GaSc2B2P4N (Imm2)

GaSc2B2P4N was derived from GaAl2B2N5 (Imm2; itself made from AlN by substitution) by replacing 80% of the N by P in an ordered pattern, then replacing Al by Sc.

How was it computed?
Structure relaxed by r2SCAN in the program VASP. Relaxed separately: PBEsol (VASP) and the machine-learned potential PET-MAD-S 1.6.

Computing times, on virtual CPUs of a shared Intel Xeon server
Method | k-points | One run
r2SCAN (VASP) | 8×8×8 | 3.5 min on 4 CPUs
PBEsol (VASP) | 8×8×8 | 3.6 min on 2 CPUs
mTASK (VASP) | 8×8×8 | 28 min on 2 CPUs
HSE06 (VASP) | 5×5×5 | 28 min on 16 CPUs
PET-MAD-S 1.6 | n/a | under 1 s on 1 CPU
One run is the wall time to compute the 10-atom cell from scratch, at fixed geometry with those k-points, plus any analysis of its bands, orbitals and charges, which differs between methods.

The cell's proportions changed by 69% as it relaxed. The formation energy's elemental references include orthorhombic P. The density of states is a broadened average over interpolated bands, and can be 20% or more from the value at the Fermi level itself.

What does the calculation predict?
Property | Method and value
Formation energy (eV/atom) | r2SCAN gives −0.664, PBEsol gives −0.586, PET-MAD-S 1.6 gives −0.669
Volume per atom (Å³) | r2SCAN gives 16.24, PBEsol gives 15.65, PET-MAD-S 1.6 gives 16.36
Bulk modulus (GPa) | PET-MAD-S 1.6 gives 87
Density of states at E_F (states/eV per atom) | r2SCAN gives 0.13, PBEsol gives 0.16

It has no band gap in r2SCAN, and the states at the Fermi level are mainly Sc d and P p.

What is known of its stability?
At 0 K, PET-MAD-S 1.6 finds no imaginary vibration in a supercell of 80 atoms.

Where are the atoms?
The crystal is orthorhombic (Imm2). Its primitive cell in POSCAR format:
GaSc2B2P4N
1.0
-3.2823 0 0
0 0 -4.0748
1.6411 -12.1386 -2.0374
B P N Sc Ga
2 4 1 2 1
Direct
0.0489 0.0013 0.0977
0.9511 0.099 0.9023
0.1926 0.6376 0.3852
0.5808 0.1431 0.1617
0.4192 0.3048 0.8383
0.8074 0.0229 0.6148
0 0.8296 0
0.6966 0.1364 0.3931
0.3034 0.5295 0.6069
0.5 0.5458 0